Relaxed structures: K2HSBr

Films of K2HSBr with (010) faces were cut to different thicknesses. Each has the bulk's composition, and bare surfaces. Indices refer to the conventional cell of the ordered crystal (P21/m). The in-plane lattice was held at the bulk's, and all atoms relaxed.

K2HSBr (P21/m), relaxed in r2SCAN+D4:
{"group": "P2_1/m", "cell": {"a": 6.568, "b": 4.808, "c": 8.914, "beta": 97.07}, "sites": [["Br", "2e", 0.2752, 0.25, 0.6287], ["H", "2e", 0.3706, 0.25, 0.2537], ["K", "2e", 0.2212, 0.75, 0.3716], ["K", "2e", 0.2629, 0.75, 0.8905], ["S", "2e", 0.2344, 0.25, 0.1282]]}

The (010) surface of K2HSBr (P21/m), 7.2 Å film, relaxed in HSE06:
15
Lattice="9.0599 0.0714 0 -0.8236 6.6093 0 0 0 17.7911" pbc="T T F"
H 6.06 4.927 6.064
S 7.343 5.112 6.424
K 3.217 1.246 6.621
K 7.861 1.821 6.592
Br 2.795 4.586 6.608
S 1.002 1.525 8.896
Br 5.519 1.567 8.896
H 1.879 2.546 8.896
K 0.339 4.886 8.896
K 5.188 4.883 8.896
K 3.217 1.246 11.17
K 7.861 1.821 11.199
Br 2.795 4.586 11.183
S 7.343 5.112 11.367
H 6.06 4.927 11.727

The (010) surface of K2HSBr (P21/m), 7.2 Å film, relaxed in PBEsol:
15
Lattice="8.8475 0.0003 0 -0.8551 6.4812 0 0 0 17.7911" pbc="T T F"
H 5.82 4.783 6.119
S 7.128 4.975 6.441
K 3.136 1.166 6.644
K 7.678 1.749 6.602
Br 2.702 4.431 6.646
S 0.976 1.489 8.896
Br 5.389 1.497 8.896
H 1.875 2.512 8.896
K 0.279 4.774 8.896
K 5.042 4.75 8.896
K 3.136 1.166 11.147
Br 2.702 4.431 11.145
K 7.678 1.749 11.189
S 7.128 4.975 11.35
H 5.82 4.783 11.672

The (010) surface of K2HSBr (P21/m), 7.2 Å film, relaxed in r2SCAN:
15
Lattice="8.9669 0.0469 0 -0.8325 6.5486 0 0 0 17.7911" pbc="T T F"
H 5.975 4.873 6.085
S 7.259 5.062 6.441
K 3.172 1.216 6.607
K 7.771 1.798 6.589
Br 2.757 4.517 6.615
S 0.988 1.501 8.896
Br 5.448 1.542 8.896
H 1.89 2.502 8.896
K 0.333 4.822 8.896
K 5.119 4.829 8.896
K 3.172 1.216 11.184
K 7.771 1.798 11.202
Br 2.757 4.517 11.176
S 7.259 5.062 11.35
H 5.975 4.873 11.706

The (010) surface of K2HSBr (P21/m), 7.2 Å film, relaxed in r2SCAN+D4:
15
Lattice="8.9188 0.0407 0 -0.8324 6.515 0 0 0 17.7911" pbc="T T F"
H 5.932 4.846 6.092
S 7.217 5.036 6.444
K 3.152 1.203 6.6
K 7.73 1.79 6.584
Br 2.739 4.487 6.613
S 0.981 1.49 8.896
Br 5.417 1.532 8.896
H 1.892 2.481 8.896
K 0.329 4.791 8.896
K 5.089 4.803 8.896
K 3.152 1.203 11.191
K 7.73 1.79 11.207
Br 2.739 4.487 11.178
S 7.217 5.036 11.347
H 5.932 4.846 11.699

The (010) surface of K2HSBr (P21/m), 9.6 Å film, relaxed in HSE06:
20
Lattice="9.0599 0.0714 0 -0.8236 6.6093 0 0 0 20.1866" pbc="T T F"
H 6.057 5.135 5.964
S 7.293 5.377 6.434
K 3.162 1.452 6.633
K 7.793 2.069 6.611
Br 2.761 4.787 6.56
K 0.351 5.01 8.83
K 5.098 5.141 8.79
S 0.936 1.66 8.865
Br 5.462 1.813 8.901
H 1.882 2.604 9.009
H 6.354 4.077 11.177
Br 2.774 4.868 11.286
S 7.301 5.02 11.321
K 3.139 1.539 11.396
K 7.885 1.671 11.356
Br 5.476 1.894 13.627
K 0.443 4.612 13.575
K 5.074 5.229 13.553
S 0.943 1.304 13.752
H 2.18 1.546 14.223

The (010) surface of K2HSBr (P21/m), 9.6 Å film, relaxed in PBEsol:
20
Lattice="8.8475 0.0003 0 -0.8551 6.4812 0 0 0 20.1866" pbc="T T F"
H 5.788 4.98 6.091
S 7.067 5.231 6.48
K 7.603 1.99 6.626
Br 2.68 4.612 6.622
K 3.101 1.347 6.658
S 0.914 1.621 8.857
Br 5.335 1.743 8.927
H 1.877 2.578 8.941
K 0.286 4.891 8.859
K 4.953 5 8.853
H 6.116 3.904 11.245
K 3.04 1.482 11.333
K 7.706 1.591 11.328
Br 2.657 4.739 11.26
S 7.078 4.861 11.33
K 4.891 5.135 13.528
Br 5.312 1.87 13.564
K 0.389 4.491 13.561
S 0.925 1.25 13.707
H 2.204 1.501 14.095

The (010) surface of K2HSBr (P21/m), 9.6 Å film, relaxed in r2SCAN:
20
Lattice="8.9669 0.0469 0 -0.8325 6.5486 0 0 0 20.1866" pbc="T T F"
H 5.974 5.078 6.022
S 7.219 5.327 6.468
K 3.13 1.407 6.615
K 7.714 2.05 6.612
Br 2.731 4.706 6.577
K 5.036 5.079 8.822
S 0.936 1.64 8.868
Br 5.398 1.784 8.908
K 0.348 4.947 8.853
H 1.899 2.571 8.98
H 6.235 4.024 11.206
K 7.786 1.648 11.333
Br 2.737 4.811 11.278
S 7.198 4.956 11.319
K 3.099 1.517 11.364
Br 5.403 1.89 13.61
K 0.421 4.546 13.575
K 5.004 5.188 13.572
S 0.916 1.269 13.718
H 2.16 1.517 14.164

The (010) surface of K2HSBr (P21/m), 9.6 Å film, relaxed in r2SCAN+D4:
20
Lattice="8.9188 0.0407 0 -0.8324 6.515 0 0 0 20.1866" pbc="T T F"
H 5.936 5.059 6.033
S 7.181 5.309 6.478
K 3.108 1.393 6.609
K 7.675 2.05 6.612
Br 2.712 4.674 6.577
K 5.004 5.052 8.826
S 0.931 1.63 8.872
Br 5.365 1.774 8.909
K 0.347 4.92 8.863
H 1.901 2.556 8.985
H 6.186 4 11.202
K 7.74 1.636 11.323
Br 2.721 4.781 11.278
S 7.155 4.925 11.314
K 3.082 1.503 11.361
Br 5.374 1.881 13.609
K 0.411 4.505 13.575
K 4.978 5.163 13.578
S 0.906 1.246 13.708
H 2.15 1.496 14.153

The (010) surface of K2HSBr (P21/m), 12.0 Å film, relaxed in HSE06:
25
Lattice="9.0599 0.0714 0 -0.8236 6.6093 0 0 0 22.5821" pbc="T T F"
H 6.083 4.992 5.96
S 7.326 5.234 6.412
Br 2.785 4.636 6.55
K 3.188 1.299 6.592
K 7.835 1.927 6.587
S 0.982 1.52 8.849
K 0.376 4.87 8.831
K 5.13 5.008 8.788
Br 5.485 1.681 8.859
H 1.911 2.487 8.944
K 3.219 1.381 11.291
K 7.875 1.657 11.291
H 6.256 4.157 11.291
Br 2.787 4.721 11.291
S 7.323 4.973 11.291
H 1.911 2.487 13.639
S 0.982 1.52 13.733
Br 5.485 1.681 13.723
K 0.376 4.87 13.751
K 5.13 5.008 13.795
K 3.188 1.299 15.99
K 7.835 1.927 15.995
Br 2.785 4.636 16.032
S 7.326 5.234 16.17
H 6.083 4.992 16.622

The (010) surface of K2HSBr (P21/m), 12.0 Å film, relaxed in PBEsol:
25
Lattice="8.8475 0.0003 0 -0.8551 6.4812 0 0 0 22.5821" pbc="T T F"
H 5.834 4.848 6.076
S 7.107 5.104 6.479
K 3.113 1.21 6.636
K 7.646 1.863 6.632
Br 2.698 4.475 6.612
K 4.972 4.885 8.845
S 0.96 1.479 8.873
Br 5.346 1.625 8.902
H 1.911 2.45 8.94
K 0.324 4.754 8.868
K 3.121 1.317 11.291
K 7.69 1.572 11.291
H 6.038 3.971 11.291
Br 2.679 4.579 11.291
S 7.104 4.813 11.291
H 1.911 2.45 13.642
S 0.96 1.479 13.709
Br 5.346 1.625 13.68
K 0.324 4.754 13.714
K 4.972 4.885 13.737
K 3.113 1.21 15.946
K 7.646 1.863 15.95
Br 2.698 4.475 15.97
S 7.107 5.104 16.103
H 5.834 4.848 16.506

The (010) surface of K2HSBr (P21/m), 12.0 Å film, relaxed in r2SCAN:
25
Lattice="8.9669 0.0469 0 -0.8325 6.5486 0 0 0 22.5821" pbc="T T F"
H 5.995 4.938 6.02
S 7.244 5.189 6.455
K 3.147 1.263 6.589
K 7.751 1.914 6.598
Br 2.747 4.563 6.571
K 5.057 4.955 8.821
S 0.973 1.498 8.867
Br 5.417 1.661 8.876
H 1.92 2.449 8.946
K 0.369 4.809 8.857
K 3.173 1.363 11.291
K 7.775 1.624 11.291
H 6.164 4.072 11.291
Br 2.747 4.664 11.291
S 7.219 4.904 11.291
H 1.92 2.449 13.636
S 0.973 1.498 13.716
Br 5.417 1.661 13.706
K 0.369 4.809 13.726
K 5.057 4.955 13.762
K 3.147 1.263 15.993
K 7.751 1.914 15.984
Br 2.747 4.563 16.011
S 7.244 5.189 16.127
H 5.995 4.938 16.562

The (010) surface of K2HSBr (P21/m), 12.0 Å film, relaxed in r2SCAN+D4:
25
Lattice="8.9188 0.0407 0 -0.8324 6.515 0 0 0 22.5821" pbc="T T F"
H 5.96 4.915 6.03
S 7.206 5.168 6.468
K 3.124 1.247 6.59
K 7.712 1.91 6.602
Br 2.726 4.529 6.576
K 5.026 4.928 8.827
S 0.965 1.486 8.878
Br 5.385 1.651 8.88
K 0.365 4.778 8.87
H 1.919 2.432 8.957
K 3.157 1.35 11.291
K 7.728 1.611 11.291
H 6.117 4.044 11.291
Br 2.732 4.635 11.291
S 7.173 4.874 11.291
H 1.919 2.432 13.625
S 0.965 1.486 13.704
Br 5.385 1.651 13.702
K 0.365 4.778 13.712
K 5.026 4.928 13.755
K 3.124 1.247 15.992
K 7.712 1.91 15.98
Br 2.726 4.529 16.006
S 7.206 5.168 16.114
H 5.96 4.915 16.552

The (010) surface of K2HSBr (P21/m), 14.4 Å film, relaxed in HSE06:
30
Lattice="9.0599 0.0714 0 -0.8236 6.6093 0 0 0 24.9776" pbc="T T F"
H 6.056 5.137 5.941
S 7.3 5.376 6.393
Br 2.758 4.796 6.533
K 3.162 1.46 6.584
K 7.809 2.07 6.572
S 0.952 1.667 8.836
K 0.345 5.018 8.811
K 5.104 5.158 8.763
Br 5.461 1.829 8.851
H 1.883 2.629 8.952
H 6.262 4.248 11.232
K 3.19 1.508 11.298
K 7.851 1.795 11.29
Br 2.766 4.847 11.26
S 7.283 5.119 11.28
S 0.953 1.561 13.698
Br 5.47 1.833 13.718
H 1.975 2.433 13.746
K 0.386 4.885 13.688
K 5.046 5.172 13.68
H 6.353 4.052 16.026
Br 2.775 4.851 16.126
S 7.285 5.013 16.142
K 3.133 1.523 16.215
K 7.891 1.663 16.166
Br 5.479 1.884 18.445
K 0.428 4.611 18.405
K 5.075 5.221 18.394
S 0.936 1.305 18.585
H 2.181 1.544 19.036

The (010) surface of K2HSBr (P21/m), 14.4 Å film, relaxed in PBEsol:
30
Lattice="8.8475 0.0003 0 -0.8551 6.4812 0 0 0 24.9776" pbc="T T F"
H 5.813 4.965 6.071
S 7.086 5.219 6.474
K 3.085 1.329 6.641
K 7.626 1.978 6.627
Br 2.667 4.595 6.617
K 4.952 5.002 8.839
S 0.931 1.6 8.876
Br 5.326 1.744 8.899
H 1.885 2.567 8.946
K 0.291 4.875 8.873
K 3.105 1.425 11.295
K 7.66 1.704 11.298
H 6.027 4.073 11.295
Br 2.664 4.687 11.278
S 7.061 4.954 11.305
S 0.931 1.528 13.672
Br 5.328 1.795 13.7
H 1.966 2.408 13.682
K 0.333 4.777 13.68
K 4.888 5.057 13.682
H 6.107 3.914 16.031
K 3.04 1.479 16.139
K 7.702 1.606 16.104
Br 2.666 4.738 16.079
S 7.062 4.881 16.102
K 4.907 5.153 18.337
Br 5.325 1.887 18.361
K 0.367 4.503 18.35
S 0.906 1.262 18.504
H 2.18 1.516 18.906

The (010) surface of K2HSBr (P21/m), 14.4 Å film, relaxed in r2SCAN:
30
Lattice="8.9669 0.0469 0 -0.8325 6.5486 0 0 0 24.9776" pbc="T T F"
H 5.971 5.066 6.011
S 7.222 5.315 6.441
K 3.126 1.406 6.586
K 7.729 2.04 6.588
Br 2.723 4.706 6.564
K 0.34 4.945 8.847
K 5.038 5.09 8.806
S 0.947 1.634 8.859
Br 5.399 1.797 8.871
H 1.897 2.582 8.949
K 3.153 1.481 11.294
K 7.753 1.763 11.293
H 6.162 4.181 11.264
Br 2.73 4.78 11.267
S 7.186 5.05 11.293
S 0.948 1.545 13.685
Br 5.404 1.815 13.711
H 1.973 2.415 13.714
K 0.381 4.832 13.684
K 4.981 5.114 13.684
H 6.237 4.013 16.029
K 7.794 1.651 16.131
Br 2.736 4.799 16.107
S 7.187 4.961 16.119
K 3.096 1.506 16.172
Br 5.411 1.89 18.414
K 0.405 4.555 18.39
K 5.008 5.189 18.391
S 0.913 1.281 18.537
H 2.163 1.529 18.967

The (010) surface of K2HSBr (P21/m), 14.4 Å film, relaxed in r2SCAN+D4:
30
Lattice="8.9188 0.0407 0 -0.8324 6.515 0 0 0 24.9776" pbc="T T F"
H 5.937 5.043 6.024
S 7.185 5.294 6.459
K 3.105 1.389 6.593
K 7.691 2.038 6.596
Br 2.704 4.671 6.574
K 5.008 5.064 8.818
S 0.941 1.622 8.875
Br 5.369 1.787 8.882
K 0.338 4.914 8.863
H 1.896 2.565 8.965
K 3.136 1.468 11.297
K 7.71 1.75 11.297
H 6.118 4.154 11.268
Br 2.714 4.751 11.269
S 7.144 5.021 11.297
S 0.942 1.535 13.68
Br 5.373 1.804 13.709
H 1.968 2.402 13.71
K 0.377 4.806 13.68
K 4.951 5.087 13.681
H 6.191 3.99 16.013
K 7.749 1.641 16.114
Br 2.718 4.769 16.096
S 7.145 4.934 16.103
K 3.078 1.492 16.16
Br 5.383 1.885 18.404
K 0.395 4.518 18.381
K 4.982 5.166 18.384
S 0.902 1.261 18.518
H 2.15 1.512 18.953
